Relaxed structures: ZnGeNAs

One point defect at a time was put into ZnGeNAs: N vacancy; Ge vacancy; As-on-Ge antisite. The perfect cell has 36 atoms. Its lattice was held, and the atoms relaxed.

ZnGeNAs (P3m1), relaxed in PBE (VASP):
{"group": "P3m1", "cell": {"a": 3.632, "c": 6.155}, "sites": [["As", "1a", 0, 0, 0.1303], ["Ge", "1c", "2/3", "1/3", 0.9325], ["N", "1c", "2/3", "1/3", 0.631], ["Zn", "1a", 0, 0, 0.5562]]}

A neutral N vacancy in ZnGeNAs (P3m1), 36-atom cell, relaxed in PBE (VASP):
{"group": "R3m", "cell": {"a": 10.896, "c": 18.464}, "sites": [["As", "9b", 0.204, 0.102, 0.7379], ["As", "9b", 0.2213, 0.4425, 0.7327], ["As", "9b", 0.2213, 0.1107, 0.3984], ["Ge", "3a", 0, 0, 0.1303], ["Ge", "3a", 0, 0, 0.4649], ["Ge", "3a", 0, 0, 0.826], ["Ge", "18c", 0.003, 0.3334, 0.4639], ["N", "3a", 0, 0, 0.2311], ["N", "3a", 0, 0, 0.5658], ["N", "18c", 0.0007, 0.3394, 0.8989], ["Zn", "9b", 0.1899, 0.3797, 0.5974], ["Zn", "9b", 0.2199, 0.11, 0.2583], ["Zn", "9b", 0.2212, 0.1106, 0.5933]]}

A neutral Ge vacancy in ZnGeNAs (P3m1), 36-atom cell, spin-polarized, relaxed in PBE (VASP):
{"group": "R3m", "cell": {"a": 10.896, "c": 18.464}, "sites": [["As", "9b", 0.1833, 0.0916, 0.0701], ["As", "9b", 0.2218, 0.1109, 0.7334], ["As", "9b", 0.222, 0.4439, 0.0666], ["Ge", "3a", 0, 0, 0.4673], ["Ge", "3a", 0, 0, 0.7998], ["Ge", "18c", 0.0075, 0.3401, 0.7997], ["N", "3a", 0, 0, 0.2481], ["N", "3a", 0, 0, 0.5673], ["N", "3a", 0, 0, 0.8997], ["N", "18c", 0.0005, 0.3337, 0.8999], ["Zn", "9b", 0.2153, 0.1077, 0.2566], ["Zn", "9b", 0.2214, 0.4427, 0.2583], ["Zn", "9b", 0.2222, 0.4443, 0.594]]}

A neutral As-on-Ge antisite in ZnGeNAs (P3m1), 36-atom cell, relaxed in PBE (VASP):
{"group": "R3m", "cell": {"a": 10.896, "c": 18.464}, "sites": [["As", "3a", 0, 0, 0.1377], ["As", "9b", 0.2211, 0.4422, 0.7325], ["As", "9b", 0.2219, 0.4437, 0.4003], ["As", "9b", 0.2221, 0.4443, 0.0681], ["Ge", "3a", 0, 0, 0.4667], ["Ge", "3a", 0, 0, 0.7987], ["Ge", "18c", 0.0006, 0.3337, 0.8001], ["N", "3a", 0, 0, 0.2386], ["N", "3a", 0, 0, 0.5672], ["N", "3a", 0, 0, 0.8994], ["N", "18c", 0, 0.3337, 0.5674], ["Zn", "9b", 0.2196, 0.4391, 0.9278], ["Zn", "9b", 0.2216, 0.1108, 0.9243], ["Zn", "9b", 0.2221, 0.111, 0.5924]]}
